Relaxed structures: RuRhAl4

In RuRhAl4, every Ru atom was replaced by Co, Ni or Cu. Each began in the structure of RuRhAl4, and the atoms and the lattice relaxed within its symmetry.

RuRhAl4 (Cmmm), relaxed in PBEsol (VASP):
{"group": "Cmmm", "cell": {"a": 4.454, "b": 8.364, "c": 4.451}, "sites": [["Al", "4i", 0, 0.3418, 0], ["Al", "4j", 0, 0.1611, 0.5], ["Rh", "2a", 0, 0, 0], ["Ru", "2c", 0, 0.5, 0.5]]}

CoRhAl4 (Cmmm), unstable to distortion according to a learned potential, relaxed in PBEsol (VASP):
{"group": "Cmmm", "cell": {"a": 4.4, "b": 8.259, "c": 4.397}, "sites": [["Al", "4i", 0, 0.3436, 0], ["Al", "4j", 0, 0.158, 0.5], ["Co", "2c", 0, 0.5, 0.5], ["Rh", "2a", 0, 0, 0]]}

NiRhAl4 (Cmmm), unstable to distortion according to a learned potential, relaxed in r2SCAN (VASP):
{"group": "Cmmm", "cell": {"a": 4.439, "b": 8.219, "c": 4.449}, "sites": [["Al", "4i", 0, 0.3415, 0], ["Al", "4j", 0, 0.1574, 0.5], ["Ni", "2c", 0, 0.5, 0.5], ["Rh", "2a", 0, 0, 0]]}

NiRhAl4 (Cmmm), unstable to distortion according to a learned potential, relaxed in PBEsol (VASP):
{"group": "Cmmm", "cell": {"a": 4.453, "b": 8.188, "c": 4.462}, "sites": [["Al", "4i", 0, 0.3415, 0], ["Al", "4j", 0, 0.1573, 0.5], ["Ni", "2c", 0, 0.5, 0.5], ["Rh", "2a", 0, 0, 0]]}

CuRhAl4 (Cmmm), unstable to distortion according to a learned potential, relaxed in r2SCAN (VASP):
{"group": "Cmmm", "cell": {"a": 4.541, "b": 8.099, "c": 4.593}, "sites": [["Al", "4i", 0, 0.3379, 0], ["Al", "4j", 0, 0.1583, 0.5], ["Cu", "2c", 0, 0.5, 0.5], ["Rh", "2a", 0, 0, 0]]}

CuRhAl4 (Cmmm), unstable to distortion according to a learned potential, relaxed in PBEsol (VASP):
{"group": "Cmmm", "cell": {"a": 4.563, "b": 8.041, "c": 4.615}, "sites": [["Al", "4i", 0, 0.3378, 0], ["Al", "4j", 0, 0.1585, 0.5], ["Cu", "2c", 0, 0.5, 0.5], ["Rh", "2a", 0, 0, 0]]}
